Relaxed structures: In6GaSn2

One point defect at a time was put into In6GaSn2: Ga-on-In antisite (next to 9 In and 2 Sn); Sn vacancy; Ga-on-Sn antisite. The perfect cell has 27 atoms. Its lattice was held, and the atoms relaxed.

In6GaSn2 (C2/m), relaxed in r2SCAN:
{"group": "C2/m", "cell": {"a": 12.93, "b": 3.49, "c": 10.595, "beta": 104.49}, "sites": [["Ga", "2a", 0, 0, 0], ["In", "4i", 0.015, 0, 0.3458], ["In", "4i", 0.1494, 0.5, 0.8799], ["In", "4i", 0.181, 0.5, 0.5781], ["Sn", "4i", 0.1555, 0.5, 0.1833]]}

In6GaSn2 (C2/m), relaxed in PBEsol:
{"group": "C2/m", "cell": {"a": 12.853, "b": 3.459, "c": 10.452, "beta": 104.89}, "sites": [["Ga", "2a", 0, 0, 0], ["In", "4i", 0.0108, 0, 0.3428], ["In", "4i", 0.153, 0.5, 0.8849], ["In", "4i", 0.1776, 0.5, 0.5733], ["Sn", "4i", 0.1572, 0.5, 0.1921]]}

In6GaSn2 (C2/m), relaxed in r2SCAN+D3(BJ)-ATM:
{"group": "C2/m", "cell": {"a": 12.851, "b": 3.47, "c": 10.525, "beta": 104.52}, "sites": [["Ga", "2a", 0, 0, 0], ["In", "4i", 0.0144, 0, 0.3457], ["In", "4i", 0.1495, 0.5, 0.8802], ["In", "4i", 0.1805, 0.5, 0.5773], ["Sn", "4i", 0.1558, 0.5, 0.1844]]}

A neutral Ga-on-In antisite (next to 9 In and 2 Sn) in In6GaSn2 (C2/m), 27-atom cell, relaxed in r2SCAN:
27
Lattice="6.4633 -5.2354 0.1545 -6.4633 -5.2354 -0.1545 2.8944 0 -10.1918" pbc="T T T"
Ga 2.913 -6.991 -10.14
Ga 2.913 -3.48 -10.14
In 0.616 -8.725 -9.014
In 0.594 -5.235 -8.97
In 0.616 -1.745 -9.014
Sn 4.373 -8.76 -8.208
Sn 4.372 -5.235 -8.245
Sn 4.373 -1.711 -8.208
In -4.416 -5.235 -6.817
In 2.044 -6.95 -6.63
In 2.044 -3.521 -6.63
Ga -0.665 -5.235 -6.027
In 5.796 -7.013 -5.81
In 5.796 -3.458 -5.81
In -2.831 -6.919 -4.443
In -2.831 -3.552 -4.443
In 3.612 -5.235 -4.231
In 0.778 -6.933 -3.604
In 0.778 -3.538 -3.604
In 7.262 -5.235 -3.398
Sn -1.468 -8.7 -1.899
Sn -1.487 -5.235 -1.859
Sn -1.468 -1.771 -1.899
In 2.253 -8.697 -1.217
In 2.258 -5.235 -1.193
In 2.253 -1.774 -1.217
Ga -6.426 -5.235 -0.169

A neutral Ga-on-In antisite (next to 9 In and 2 Sn) in In6GaSn2 (C2/m), 27-atom cell, relaxed in PBEsol:
27
Lattice="6.4252 -5.1883 0.1373 -6.4252 -5.1883 -0.1373 2.9008 0 -10.0413" pbc="T T T"
Ga -3.499 -5.188 -10.163
Ga 2.906 -6.931 -9.995
Ga 2.906 -3.445 -9.995
In 0.587 -8.649 -8.942
In 0.567 -5.188 -8.912
In 0.587 -1.728 -8.942
Sn 4.367 -8.669 -7.993
Sn 4.354 -5.188 -8.044
Sn 4.367 -1.707 -7.993
In -4.414 -5.188 -6.74
In 1.995 -6.885 -6.582
In 1.995 -3.491 -6.582
Ga -0.615 -5.188 -5.863
In 5.812 -6.929 -5.674
In 5.812 -3.448 -5.674
In -2.84 -6.873 -4.413
In -2.84 -3.503 -4.413
In 3.552 -5.188 -4.23
In 0.838 -6.884 -3.515
In 0.838 -3.493 -3.515
In 7.301 -5.188 -3.317
Sn -1.443 -8.64 -1.969
Sn -1.443 -1.737 -1.969
Sn -1.453 -5.188 -1.936
In 2.286 -8.624 -1.129
In 2.278 -5.188 -1.127
In 2.286 -1.752 -1.129

A neutral Sn vacancy in In6GaSn2 (C2/m), 27-atom cell, relaxed in r2SCAN:
26
Lattice="6.4633 -5.2354 0.1545 -6.4633 -5.2354 -0.1545 2.8944 0 -10.1918" pbc="T T T"
In 0.503 -5.235 -9.255
In 0.752 -8.427 -8.983
In 0.752 -2.043 -8.983
Sn 4.061 -8.451 -8.375
Sn 4.061 -2.02 -8.375
Sn 4.771 -5.235 -8.161
In -4.48 -5.235 -6.898
In 2.116 -6.791 -6.483
In 2.116 -3.68 -6.483
In -0.945 -5.235 -6.209
In -0.617 -8.544 -5.89
In -0.617 -1.927 -5.89
In -3.076 -6.938 -4.354
In -3.076 -3.533 -4.354
In 3.837 -5.235 -4.092
In 0.824 -6.787 -3.415
In 0.824 -3.683 -3.415
In 7.075 -5.235 -3.226
Sn -1.459 -8.334 -1.913
Sn -1.459 -2.137 -1.913
In 2.268 -8.821 -1.115
In 2.698 -5.235 -1.108
In 2.268 -1.649 -1.115
Ga 0.128 -6.581 -0.215
Ga 0.128 -3.89 -0.215
Ga 6.278 -5.235 0.049

A neutral Sn vacancy in In6GaSn2 (C2/m), 27-atom cell, relaxed in PBEsol:
26
Lattice="6.4252 -5.1883 0.1373 -6.4252 -5.1883 -0.1373 2.9008 0 -10.0413" pbc="T T T"
In 0.518 -5.188 -9.123
In 0.698 -8.479 -8.878
In 0.698 -1.898 -8.878
Sn 4.197 -8.522 -8.161
Sn 4.197 -1.855 -8.161
Sn 4.576 -5.188 -7.954
In -4.422 -5.188 -6.77
In 2.074 -6.784 -6.508
In 2.074 -3.593 -6.508
In -0.772 -5.188 -5.948
In -0.588 -8.533 -5.765
In -0.588 -1.843 -5.765
In -3.029 -6.884 -4.344
In -3.029 -3.492 -4.344
In 3.69 -5.188 -4.106
In 0.84 -6.747 -3.384
In 0.84 -3.63 -3.384
In 7.097 -5.188 -3.227
Sn -1.432 -8.337 -1.945
Sn -1.432 -2.039 -1.945
In 2.282 -8.693 -1.131
In 2.282 -1.684 -1.131
In 2.618 -5.188 -1.046
Ga 0.081 -6.598 -0.13
Ga 0.081 -3.779 -0.13
Ga 6.284 -5.188 0.067

A neutral Ga-on-Sn antisite in In6GaSn2 (C2/m), 27-atom cell, relaxed in r2SCAN:
27
Lattice="6.4633 -5.2354 0.1545 -6.4633 -5.2354 -0.1545 2.8944 0 -10.1918" pbc="T T T"
In 0.484 -5.235 -9.093
In 0.714 -8.574 -8.976
In 0.714 -1.897 -8.976
Sn 4.213 -8.585 -8.368
Sn 4.213 -1.886 -8.368
Sn 4.538 -5.235 -8.228
In -4.421 -5.235 -6.811
In 2.112 -6.865 -6.552
In 2.112 -3.606 -6.552
In -0.806 -5.235 -6.119
In 5.837 -7.093 -5.777
In 5.837 -3.378 -5.777
In -2.94 -6.951 -4.343
In -2.94 -3.52 -4.343
In 3.748 -5.235 -4.155
In 0.802 -6.846 -3.47
In 0.802 -3.625 -3.47
In 7.196 -5.235 -3.345
Ga -1.584 -5.235 -2.005
Sn -1.432 -8.554 -1.89
Sn -1.432 -1.917 -1.89
In 2.271 -8.759 -1.176
In 2.271 -1.712 -1.176
In 2.505 -5.235 -1.149
Ga 0.006 -6.671 -0.127
Ga 0.006 -3.8 -0.127
Ga 6.374 -5.235 0.119

A neutral Ga-on-Sn antisite in In6GaSn2 (C2/m), 27-atom cell, relaxed in PBEsol:
27
Lattice="6.4252 -5.1883 0.1373 -6.4252 -5.1883 -0.1373 2.9008 0 -10.0413" pbc="T T T"
In 0.549 -5.188 -8.984
In 0.657 -8.582 -8.901
In 0.657 -1.795 -8.901
Sn 4.276 -8.592 -8.135
Sn 4.276 -1.784 -8.135
Sn 4.438 -5.188 -8.032
In -4.403 -5.188 -6.713
In 2.058 -6.871 -6.54
In 2.058 -3.505 -6.54
In -0.68 -5.188 -5.887
In 5.807 -6.981 -5.657
In 5.807 -3.396 -5.657
In -2.925 -6.884 -4.315
In -2.925 -3.493 -4.315
In 3.596 -5.188 -4.183
In 0.835 -6.823 -3.401
In 0.835 -3.554 -3.401
In 7.219 -5.188 -3.307
Sn -1.434 -8.547 -1.959
Ga -1.505 -5.188 -2.003
Sn -1.434 -1.83 -1.959
In 2.316 -8.683 -1.128
In 2.445 -5.188 -1.081
In 2.316 -1.693 -1.128
Ga 0.011 -6.737 -0.097
Ga 0.011 -3.639 -0.097
Ga 6.378 -5.188 0.098

A neutral Ga-on-Sn antisite in In6GaSn2 (C2/m), 27-atom cell, relaxed in r2SCAN+D3(BJ)-ATM:
27
Lattice="6.4239 -5.2043 0.1518 -6.4239 -5.2043 -0.1518 2.8794 0 -10.123" pbc="T T T"
In 0.486 -5.204 -9.033
In 0.704 -8.53 -8.924
In 0.704 -1.879 -8.924
Sn 4.196 -8.544 -8.296
Sn 4.196 -1.865 -8.296
Sn 4.504 -5.204 -8.159
In -4.397 -5.204 -6.763
In 2.09 -6.832 -6.514
In 2.09 -3.576 -6.514
In -0.786 -5.204 -6.053
In 5.801 -7.044 -5.733
In 5.801 -3.365 -5.733
In -2.922 -6.909 -4.319
In -2.922 -3.5 -4.319
In 3.705 -5.204 -4.14
In 0.803 -6.808 -3.448
In 0.803 -3.6 -3.448
In 7.164 -5.204 -3.336
Ga -1.568 -5.204 -1.994
Sn -1.422 -8.512 -1.893
Sn -1.422 -1.896 -1.893
In 2.264 -8.709 -1.164
In 2.264 -1.7 -1.164
In 2.487 -5.204 -1.132
Ga 0.007 -6.643 -0.124
Ga 0.007 -3.765 -0.124
Ga 6.342 -5.204 0.117
